Relaxed structures: TaRu

A uniaxial stress strained TaRu along [001]. Positive strain is tensile. The atoms and the rest of the lattice relaxed, so that the only stress is the imposed one.

TaRu (P4/mmm), unstable to distortion according to a learned potential, relaxed in SG4 (VASP):
{"group": "P4/mmm", "cell": {"a": 3.027, "c": 3.389}, "sites": [["Ru", "1d", 0.5, 0.5, 0.5], ["Ta", "1a", 0, 0, 0]]}

TaRu (P4/mmm), unstable to distortion according to a learned potential, relaxed in LDA (GPAW):
{"group": "P4/mmm", "cell": {"a": 2.998, "c": 3.367}, "sites": [["Ru", "1d", 0.5, 0.5, 0.5], ["Ta", "1a", 0, 0, 0]]}

TaRu (P4/mmm), unstable to distortion according to a learned potential, relaxed in SCAN (VASP):
{"group": "P4/mmm", "cell": {"a": 3.018, "c": 3.398}, "sites": [["Ru", "1d", 0.5, 0.5, 0.5], ["Ta", "1a", 0, 0, 0]]}

TaRu (P4/mmm), -1.5% uniaxial strain along [001], relaxed in r2SCAN (VASP):
{"group": "P4/mmm", "cell": {"a": 3.064, "c": 3.346}, "sites": [["Ru", "1d", 0.5, 0.5, 0.5], ["Ta", "1a", 0, 0, 0]]}

TaRu (P4/mmm), -1.5% uniaxial strain along [001], relaxed in PBEsol (VASP):
{"group": "P4/mmm", "cell": {"a": 3.04, "c": 3.342}, "sites": [["Ru", "1d", 0.5, 0.5, 0.5], ["Ta", "1a", 0, 0, 0]]}

TaRu (P4/mmm), -1.5% uniaxial strain along [001], relaxed in SG4 (VASP):
{"group": "P4/mmm", "cell": {"a": 3.044, "c": 3.338}, "sites": [["Ru", "1d", 0.5, 0.5, 0.5], ["Ta", "1a", 0, 0, 0]]}

TaRu (P4/mmm), -0.75% uniaxial strain along [001], relaxed in r2SCAN (VASP):
{"group": "P4/mmm", "cell": {"a": 3.057, "c": 3.371}, "sites": [["Ru", "1d", 0.5, 0.5, 0.5], ["Ta", "1a", 0, 0, 0]]}

TaRu (P4/mmm), -0.75% uniaxial strain along [001], relaxed in PBEsol (VASP):
{"group": "P4/mmm", "cell": {"a": 3.031, "c": 3.368}, "sites": [["Ru", "1d", 0.5, 0.5, 0.5], ["Ta", "1a", 0, 0, 0]]}

TaRu (P4/mmm), -0.75% uniaxial strain along [001], relaxed in SG4 (VASP):
{"group": "P4/mmm", "cell": {"a": 3.036, "c": 3.363}, "sites": [["Ru", "1d", 0.5, 0.5, 0.5], ["Ta", "1a", 0, 0, 0]]}

TaRu (P4/mmm), +0.75% uniaxial strain along [001], relaxed in r2SCAN (VASP):
{"group": "P4/mmm", "cell": {"a": 3.04, "c": 3.422}, "sites": [["Ru", "1d", 0.5, 0.5, 0.5], ["Ta", "1a", 0, 0, 0]]}

TaRu (P4/mmm), +0.75% uniaxial strain along [001], relaxed in PBEsol (VASP):
{"group": "P4/mmm", "cell": {"a": 3.014, "c": 3.419}, "sites": [["Ru", "1d", 0.5, 0.5, 0.5], ["Ta", "1a", 0, 0, 0]]}

TaRu (P4/mmm), +0.75% uniaxial strain along [001], relaxed in SG4 (VASP):
{"group": "P4/mmm", "cell": {"a": 3.018, "c": 3.414}, "sites": [["Ru", "1d", 0.5, 0.5, 0.5], ["Ta", "1a", 0, 0, 0]]}

TaRu (P4/mmm), +1.5% uniaxial strain along [001], relaxed in r2SCAN (VASP):
{"group": "P4/mmm", "cell": {"a": 3.032, "c": 3.448}, "sites": [["Ru", "1d", 0.5, 0.5, 0.5], ["Ta", "1a", 0, 0, 0]]}

TaRu (P4/mmm), +1.5% uniaxial strain along [001], relaxed in PBEsol (VASP):
{"group": "P4/mmm", "cell": {"a": 3.007, "c": 3.444}, "sites": [["Ru", "1d", 0.5, 0.5, 0.5], ["Ta", "1a", 0, 0, 0]]}

TaRu (P4/mmm), +1.5% uniaxial strain along [001], relaxed in SG4 (VASP):
{"group": "P4/mmm", "cell": {"a": 3.01, "c": 3.439}, "sites": [["Ru", "1d", 0.5, 0.5, 0.5], ["Ta", "1a", 0, 0, 0]]}

TaRu (P4/mmm), +1.5% uniaxial strain along [001], relaxed in LDA (GPAW):
{"group": "P4/mmm", "cell": {"a": 2.983, "c": 3.417}, "sites": [["Ru", "1d", 0.5, 0.5, 0.5], ["Ta", "1a", 0, 0, 0]]}

TaRu (P4/mmm), +1.5% uniaxial strain along [001], relaxed in SCAN (VASP):
{"group": "P4/mmm", "cell": {"a": 3.002, "c": 3.448}, "sites": [["Ru", "1d", 0.5, 0.5, 0.5], ["Ta", "1a", 0, 0, 0]]}

TaRu (P4/mmm), +1.5% uniaxial strain along [001], other dimensions held, relaxed in r2SCAN (VASP):
{"group": "P4/mmm", "cell": {"a": 3.049, "c": 3.448}, "sites": [["Ru", "1d", 0.5, 0.5, 0.5], ["Ta", "1a", 0, 0, 0]]}

TaRu (P4/mmm), +1.5% uniaxial strain along [001], other dimensions held, relaxed in PBEsol (VASP):
{"group": "P4/mmm", "cell": {"a": 3.022, "c": 3.444}, "sites": [["Ru", "1d", 0.5, 0.5, 0.5], ["Ta", "1a", 0, 0, 0]]}

TaRu (P4/mmm), +1.5% uniaxial strain along [001], other dimensions held, relaxed in SG4 (VASP):
{"group": "P4/mmm", "cell": {"a": 3.027, "c": 3.439}, "sites": [["Ru", "1d", 0.5, 0.5, 0.5], ["Ta", "1a", 0, 0, 0]]}
